Relaxed structures: Hf2MnNi2

Superlattices of Hf2MnNi2 and Lu2MnNi2 were built with (100) interfaces. Each has n planes of Hf and then n of Lu, and n was varied. Indices refer to the conventional cell of the ordered crystal (Immm). Each stands free: its atoms and lattice relaxed, so the two kinds of layer share one in-plane lattice. The two pure crystals are given unstrained, in the same structure.

Hf2MnNi2 (Immm), spin-polarized, relaxed in PBEsol (VASP):
{"group": "Immm", "cell": {"a": 3.909, "b": 4.93, "c": 7.753}, "sites": [["Hf", "4i", 0, 0, 0.2994], ["Mn", "2b", 0, 0.5, 0.5], ["Ni", "4g", 0, 0.2631, 0]]}

Hf2MnNi2 (Immm), spin-polarized, relaxed in N12 (VASP) (doubtful: it relaxed to a cell whose proportions differ from the given one's by over 8%):
{"group": "Immm", "cell": {"a": 3.942, "b": 4.844, "c": 7.78}, "sites": [["Hf", "4i", 0, 0, 0.3015], ["Mn", "2b", 0, 0.5, 0.5], ["Ni", "4g", 0, 0.2592, 0]]}

LuHfMnNi2 (Pmmm), 1 + 1 superlattice, spin-polarized, relaxed in PBEsol (VASP):
{"group": "Pmmm", "cell": {"a": 3.98, "b": 5.054, "c": 7.839}, "sites": [["Hf", "2t", 0.5, 0.5, 0.1984], ["Lu", "2q", 0, 0, 0.2966], ["Mn", "1b", 0.5, 0, 0], ["Mn", "1g", 0, 0.5, 0.5], ["Ni", "2m", 0, 0.2695, 0], ["Ni", "2p", 0.5, 0.2437, 0.5]]}

LuHfMnNi2 (Pmmn), 2 + 2 superlattice, spin-polarized, relaxed in PBEsol (VASP):
{"group": "Pmmn", "origin": 2, "cell": {"a": 5.076, "b": 7.837, "c": 7.961}, "sites": [["Hf", "4e", 0.25, 0.5502, 0.6157], ["Lu", "4e", 0.25, 0.5467, 0.1317], ["Mn", "2a", 0.25, 0.25, 0.376], ["Mn", "2a", 0.25, 0.25, 0.8761], ["Ni", "4f", 0.0088, 0.75, 0.3782], ["Ni", "4f", 0.0208, 0.75, 0.8682]]}

LuHfMnNi2 (Pmmn), 2 + 2 superlattice, spin-polarized, relaxed in N12 (VASP) (doubtful: it relaxed to a cell whose proportions differ from the given one's by over 8%):
{"group": "Pmmn", "origin": 2, "cell": {"a": 5.012, "b": 7.983, "c": 7.914}, "sites": [["Hf", "4e", 0.25, 0.5528, 0.6147], ["Lu", "4e", 0.25, 0.5474, 0.1323], ["Mn", "2a", 0.25, 0.25, 0.3756], ["Mn", "2a", 0.25, 0.25, 0.876], ["Ni", "4f", 0.0042, 0.75, 0.3784], ["Ni", "4f", 0.0159, 0.75, 0.8686]]}

Lu2MnNi2 (Immm), spin-polarized, relaxed in PBEsol (VASP):
{"group": "Immm", "cell": {"a": 4.029, "b": 5.152, "c": 8.068}, "sites": [["Lu", "4i", 0, 0, 0.2978], ["Mn", "2b", 0, 0.5, 0.5], ["Ni", "4g", 0, 0.2646, 0]]}

Lu2MnNi2 (Immm), spin-polarized, relaxed in N12 (VASP):
{"group": "Immm", "cell": {"a": 3.998, "b": 5.155, "c": 8.208}, "sites": [["Lu", "4i", 0, 0, 0.2984], ["Mn", "2b", 0, 0.5, 0.5], ["Ni", "4g", 0, 0.2596, 0]]}
